Relaxed structures: Ba3Ca

The crystal structure of Ba3Ca was changed from P63/mmc to I4/mmm or Pm-3m. The composition was held, and the atoms and the lattice relaxed within each structure's symmetry.

Ba3Ca (P63/mmc), relaxed in r2SCAN (VASP):
{"group": "P6_3/mmc", "cell": {"a": 8.743, "c": 7.226}, "sites": [["Ba", "6h", 0.1686, 0.3372, 0.25], ["Ca", "2d", "1/3", "2/3", 0.75]]}

Ba3Ca (P63/mmc), relaxed in PBE (Quantum ESPRESSO):
{"group": "P6_3/mmc", "cell": {"a": 8.662, "c": 7.128}, "sites": [["Ba", "6h", 0.1683, 0.3366, 0.25], ["Ca", "2d", "1/3", "2/3", 0.75]]}

Ba3Ca (P63/mmc), relaxed in PBEsol (SIESTA):
{"group": "P6_3/mmc", "cell": {"a": 8.145, "c": 6.715}, "sites": [["Ba", "6h", 0.1683, 0.3367, 0.25], ["Ca", "2d", "1/3", "2/3", 0.75]]}

Ba3Ca (Fm-3m), relaxed in PBE (Quantum ESPRESSO):
{"group": "Fm-3m", "cell": {"a": 9.715}, "sites": [["Ba", "4b", 0, 0, 0.5], ["Ba", "8c", 0.25, 0.25, 0.25], ["Ca", "4a", 0, 0, 0]]}

Ba3Ca (Fm-3m), relaxed in PBEsol (SIESTA):
{"group": "Fm-3m", "cell": {"a": 9.268}, "sites": [["Ba", "4b", 0, 0, 0.5], ["Ba", "8c", 0.25, 0.25, 0.25], ["Ca", "4a", 0, 0, 0]]}

Ba3Ca (Pm-3m), relaxed in r2SCAN (VASP):
{"group": "Pm-3m", "cell": {"a": 6.238}, "sites": [["Ba", "3c", 0, 0.5, 0.5], ["Ca", "1a", 0, 0, 0]]}

Ba3Ca (Pm-3m), relaxed in PBE (Quantum ESPRESSO):
{"group": "Pm-3m", "cell": {"a": 6.172}, "sites": [["Ba", "3c", 0, 0.5, 0.5], ["Ca", "1a", 0, 0, 0]]}

Ba3Ca (Pm-3m), relaxed in PBEsol (SIESTA):
{"group": "Pm-3m", "cell": {"a": 5.77}, "sites": [["Ba", "3c", 0, 0.5, 0.5], ["Ca", "1a", 0, 0, 0]]}
